Trigonal Hf3VS2Se6 from first principles

This crystal was built from Hf3TiS2Se6 (P3m1; itself made from HfSe2 by substitution) by replacing Ti by V.

The geometry is from r2SCAN+D3(BJ) (VASP, 500 eV cutoff) under symmetry constraints. Single-point runs followed with SOGGA11 (VASP). Values from rev-vdW-DF2 (VASP) follow a separate relaxation.

Computing times, on virtual CPUs of a shared AMD EPYC server
Method | k-points | One run
r2SCAN+D3(BJ) (VASP) | 10×10×2 | not given
r2SCAN+D3(BJ) (GPAW) | 10×10×2 | 9.8 min on 8 CPUs
rev-vdW-DF2 (VASP) | 10×10×2 | not given
SOGGA11 (VASP) | 10×10×2 | not given
HSE06+D3(BJ) (VASP) | 10×10×2 | not given
One run is the wall time to compute the 12-atom cell from scratch, at fixed geometry with those k-points, plus any analysis of its bands, orbitals and charges, which differs between methods. HSE06+D3(BJ) (VASP) takes its exact exchange from every second k-point along each axis.

A machine-learned potential finds that this structure, once disturbed, distorts and gains at least 6 meV per atom. r2SCAN+D3(BJ) tends to overstate a metal's moments. The formation energy's elemental references include the S8 molecule. SOGGA11 is a GGA of the Minnesota family, which keeps the gradient expansion to second order and was otherwise fitted to molecules. The density of states is a broadened average over interpolated bands, and can be 20% or more from the value at the Fermi level itself. The spins were started parallel, and another order may lie lower.

The crystal is trigonal (P3m1). Its primitive cell in extended XYZ format, in Å:
12
Lattice="3.6532 0 0 -1.8266 3.1637 0 0 0 24.1307" pbc="T T T"
S 1.827 1.055 4.546
S 1.827 1.055 16.77
V 0 0 17.924
Se 0 2.109 1.503
Se 1.827 1.055 10.636
Se 0 2.109 7.554
Se 0 2.109 13.822
Se 1.827 1.055 22.446
Se 0 2.109 19.439
Hf 0 0 24.038
Hf 0 0 5.941
Hf 0 0 12.231

Method | Formation energy (eV/atom) | Spin moment per atom (μB) | Volume per atom (Å³) | Density of states within 0.4 eV of E_F (states/eV per atom)
r2SCAN+D3(BJ) | −1.413 | 0.09 | 23.24 | 0.24
rev-vdW-DF2 | −1.230 | 0.09 | 22.90 | 0.32
SOGGA11 | n/a | 0.09 | n/a | 0.28

It has no band gap in r2SCAN+D3(BJ), and the states at the Fermi level are mainly V d and Se p.